Computed properties of SrYAuSTe2 (Cmcm)

SrYAuSTe2 was derived from SrLaAuSTe2 (Cmcm) by replacing La by Y.

Our DFT code relaxed the cell in r2SCAN, with our DFT code's soft PAW datasets, plane waves to 500 eV, Gaussian smearing of 0.02 eV. That geometry also served for the hybrid HSE06 (our DFT code). A copy was also relaxed with PBEsol (our DFT code) and the machine-learned potential PET-OMAD-S+D3(BJ).

Computing times, on virtual CPUs of a shared AMD EPYC server
Method | k-points | One run
r2SCAN (our DFT code) | 6×6×3 | 1.9 min on 1 CPU
PBEsol (our DFT code) | 6×6×3 | 54 s on 1 CPU
MS2 (GPAW) | 6×6×3 | not given
HSE06 (our DFT code) | 4×4×1 | 55 s on 2 CPUs
PBE0 (VASP) | 4×4×1 | not given
PET-OMAD-S+D3(BJ) | n/a | under 1 s on 1 CPU
One run is the wall time to compute the 12-atom cell from scratch, at fixed geometry with those k-points, plus any analysis of its bands, orbitals and charges, which differs between methods.

Spin-orbit coupling is left out of the properties listed below, though the crystal holds Te. The formation energy's elemental references include the S8 molecule.

The crystal is orthorhombic, Cmcm (No. 63), with a = 4.313 Å, b = 14.555 Å, c = 10.594 Å. Its sites are S 4c (0, 0.0757, 1/4); Sr 4c (0, 0.7261, 1/4); Te 8f (0, 0.3522, 0.0579); Y 4a (0, 0, 0); Au 4c (0, 0.4797, 1/4).

Property | r2SCAN | HSE06 | PBEsol | PET-OMAD-S+D3(BJ)
Band gap (eV) | 1.07 | 1.43 | 0.56 | n/a
Formation energy (eV/atom) | −1.513 | n/a | −1.331 | −1.386
Volume per atom (Å³) | 27.71 | n/a | 26.35 | 24.99
Bulk modulus (GPa) | n/a | n/a | 52 | 57
Harmonic-mean hole mass (m_e) | 0.30 | n/a | 0.23 | n/a
Shear modulus (GPa) | n/a | n/a | 29 | 32
Debye temperature from elasticity (K) | n/a | n/a | 228 | 238
Highest TO phonon at Γ (cm⁻¹) | 215 | n/a | 226 | 251

PBE0 typically makes a semiconductor's gap 0.5 eV too wide. The hybrid PBE0 in the program VASP disagrees on the band gap, giving 2.05 eV.

At 0 K, r2SCAN finds a vibration that is very soft or unstable, though PBEsol finds no imaginary vibration at the zone centre.